Relaxed structures: WPt

In WPt, every W atom was replaced by Nb or Mo. Each began in the structure of WPt, and the atoms and the lattice relaxed within its symmetry.

WPt (P4/nmm), relaxed in r2SCAN (our DFT code):
{"group": "P4/nmm", "origin": 2, "cell": {"a": 2.744, "c": 8.246}, "sites": [["Pt", "2c", 0.25, 0.25, 0.3653], ["W", "2c", 0.25, 0.25, 0.8664]]}

WPt (P4/nmm), relaxed in PBEsol (our DFT code):
{"group": "P4/nmm", "origin": 2, "cell": {"a": 2.736, "c": 8.176}, "sites": [["Pt", "2c", 0.25, 0.25, 0.3658], ["W", "2c", 0.25, 0.25, 0.8663]]}

WPt (P4/nmm), relaxed in MS-PBEl (VASP):
{"group": "P4/nmm", "origin": 2, "cell": {"a": 2.733, "c": 8.183}, "sites": [["Pt", "2c", 0.25, 0.25, 0.3665], ["W", "2c", 0.25, 0.25, 0.8658]]}

WPt (P4/nmm), relaxed in rSCAN (GPAW):
{"group": "P4/nmm", "origin": 2, "cell": {"a": 2.749, "c": 8.226}, "sites": [["Pt", "2c", 0.25, 0.25, 0.3653], ["W", "2c", 0.25, 0.25, 0.8664]]}

WPt (P4/nmm), relaxed in HSE06 (our DFT code):
{"group": "P4/nmm", "origin": 2, "cell": {"a": 2.738, "c": 8.203}, "sites": [["Pt", "2c", 0.25, 0.25, 0.3653], ["W", "2c", 0.25, 0.25, 0.8658]]}

WPt (P4/nmm), relaxed in HSEsol (our DFT code):
{"group": "P4/nmm", "origin": 2, "cell": {"a": 2.718, "c": 8.163}, "sites": [["Pt", "2c", 0.25, 0.25, 0.3661], ["W", "2c", 0.25, 0.25, 0.8656]]}

NbPt (P4/nmm), relaxed in PBEsol (our DFT code):
{"group": "P4/nmm", "origin": 2, "cell": {"a": 2.792, "c": 8.314}, "sites": [["Nb", "2c", 0.25, 0.25, 0.8629], ["Pt", "2c", 0.25, 0.25, 0.375]]}

NbPt (P4/nmm), relaxed in LDA (GPAW):
{"group": "P4/nmm", "origin": 2, "cell": {"a": 2.768, "c": 8.252}, "sites": [["Nb", "2c", 0.25, 0.25, 0.8629], ["Pt", "2c", 0.25, 0.25, 0.3749]]}

NbPt (P4/nmm), relaxed in MS-PBEl (VASP):
{"group": "P4/nmm", "origin": 2, "cell": {"a": 2.795, "c": 8.333}, "sites": [["Nb", "2c", 0.25, 0.25, 0.8617], ["Pt", "2c", 0.25, 0.25, 0.3761]]}

NbPt (P4/nmm), relaxed in rSCAN (GPAW):
{"group": "P4/nmm", "origin": 2, "cell": {"a": 2.812, "c": 8.361}, "sites": [["Nb", "2c", 0.25, 0.25, 0.8634], ["Pt", "2c", 0.25, 0.25, 0.374]]}

NbPt (P4/nmm), relaxed in HSE06 (our DFT code):
{"group": "P4/nmm", "origin": 2, "cell": {"a": 2.794, "c": 8.373}, "sites": [["Nb", "2c", 0.25, 0.25, 0.8643], ["Pt", "2c", 0.25, 0.25, 0.3741]]}

NbPt (P4/nmm), relaxed in HSEsol (our DFT code):
{"group": "P4/nmm", "origin": 2, "cell": {"a": 2.771, "c": 8.325}, "sites": [["Nb", "2c", 0.25, 0.25, 0.8638], ["Pt", "2c", 0.25, 0.25, 0.3749]]}

MoPt (P4/nmm), relaxed in r2SCAN (our DFT code):
{"group": "P4/nmm", "origin": 2, "cell": {"a": 2.728, "c": 8.277}, "sites": [["Mo", "2c", 0.25, 0.25, 0.8655], ["Pt", "2c", 0.25, 0.25, 0.3668]]}

MoPt (P4/nmm), relaxed in PBEsol (our DFT code):
{"group": "P4/nmm", "origin": 2, "cell": {"a": 2.716, "c": 8.202}, "sites": [["Mo", "2c", 0.25, 0.25, 0.8657], ["Pt", "2c", 0.25, 0.25, 0.367]]}

MoPt (P4/nmm), relaxed in LDA (GPAW):
{"group": "P4/nmm", "origin": 2, "cell": {"a": 2.697, "c": 8.139}, "sites": [["Mo", "2c", 0.25, 0.25, 0.8655], ["Pt", "2c", 0.25, 0.25, 0.3672]]}

MoPt (P4/nmm), relaxed in MS-PBEl (VASP):
{"group": "P4/nmm", "origin": 2, "cell": {"a": 2.716, "c": 8.232}, "sites": [["Mo", "2c", 0.25, 0.25, 0.8646], ["Pt", "2c", 0.25, 0.25, 0.3685]]}

MoPt (P4/nmm), relaxed in rSCAN (GPAW):
{"group": "P4/nmm", "origin": 2, "cell": {"a": 2.73, "c": 8.267}, "sites": [["Mo", "2c", 0.25, 0.25, 0.8656], ["Pt", "2c", 0.25, 0.25, 0.3668]]}

MoPt (P4/nmm), relaxed in HSE06 (our DFT code):
{"group": "P4/nmm", "origin": 2, "cell": {"a": 2.704, "c": 8.289}, "sites": [["Mo", "2c", 0.25, 0.25, 0.8654], ["Pt", "2c", 0.25, 0.25, 0.3668]]}

MoPt (P4/nmm), relaxed in HSEsol (our DFT code):
{"group": "P4/nmm", "origin": 2, "cell": {"a": 2.687, "c": 8.233}, "sites": [["Mo", "2c", 0.25, 0.25, 0.8652], ["Pt", "2c", 0.25, 0.25, 0.3673]]}

NbPt (P4/nmm), held on the lattice of WPt, relaxed in r2SCAN (our DFT code):
{"group": "P4/nmm", "origin": 2, "cell": {"a": 2.744, "c": 8.246}, "sites": [["Nb", "2c", 0.25, 0.25, 0.864], ["Pt", "2c", 0.25, 0.25, 0.3756]]}

NbPt (P4/nmm), held on the lattice of WPt, relaxed in PBEsol (our DFT code):
{"group": "P4/nmm", "origin": 2, "cell": {"a": 2.736, "c": 8.176}, "sites": [["Nb", "2c", 0.25, 0.25, 0.8638], ["Pt", "2c", 0.25, 0.25, 0.3757]]}

NbPt (P4/nmm), held on the lattice of WPt, relaxed in LDA (GPAW):
{"group": "P4/nmm", "origin": 2, "cell": {"a": 2.718, "c": 8.11}, "sites": [["Nb", "2c", 0.25, 0.25, 0.8637], ["Pt", "2c", 0.25, 0.25, 0.3757]]}

NbPt (P4/nmm), held on the lattice of WPt, relaxed in MS-PBEl (VASP):
{"group": "P4/nmm", "origin": 2, "cell": {"a": 2.733, "c": 8.184}, "sites": [["Nb", "2c", 0.25, 0.25, 0.8628], ["Pt", "2c", 0.25, 0.25, 0.3768]]}

NbPt (P4/nmm), held on the lattice of WPt, relaxed in rSCAN (GPAW):
{"group": "P4/nmm", "origin": 2, "cell": {"a": 2.749, "c": 8.227}, "sites": [["Nb", "2c", 0.25, 0.25, 0.8642], ["Pt", "2c", 0.25, 0.25, 0.3752]]}

NbPt (P4/nmm), held on the lattice of WPt, relaxed in HSE06 (our DFT code):
{"group": "P4/nmm", "origin": 2, "cell": {"a": 2.738, "c": 8.202}, "sites": [["Nb", "2c", 0.25, 0.25, 0.8645], ["Pt", "2c", 0.25, 0.25, 0.3754]]}

NbPt (P4/nmm), held on the lattice of WPt, relaxed in HSEsol (our DFT code):
{"group": "P4/nmm", "origin": 2, "cell": {"a": 2.719, "c": 8.16}, "sites": [["Nb", "2c", 0.25, 0.25, 0.8641], ["Pt", "2c", 0.25, 0.25, 0.3758]]}
